Relaxed structures: Fe4Co

In Fe4Co, every Fe atom was replaced by Al or Mn. Each began in the structure of Fe4Co, and the atoms and the lattice relaxed within its symmetry.

Fe4Co (C2/m), spin-polarized, relaxed in PBEsol (VASP):
{"group": "C2/m", "cell": {"a": 11.538, "b": 3.958, "c": 2.427, "beta": 98.03}, "sites": [["Co", "2a", 0, 0, 0], ["Fe", "4i", 0.0994, 0.5, 0.3983], ["Fe", "4i", 0.2, 0, 0.8027]]}

Al4Co (Cmmm), relaxed in PBEsol (VASP):
{"group": "Cmmm", "cell": {"a": 4.369, "b": 11.125, "c": 3.011}, "sites": [["Al", "4i", 0, 0.3848, 0], ["Al", "4j", 0, 0.1704, 0.5], ["Co", "2a", 0, 0, 0]]}
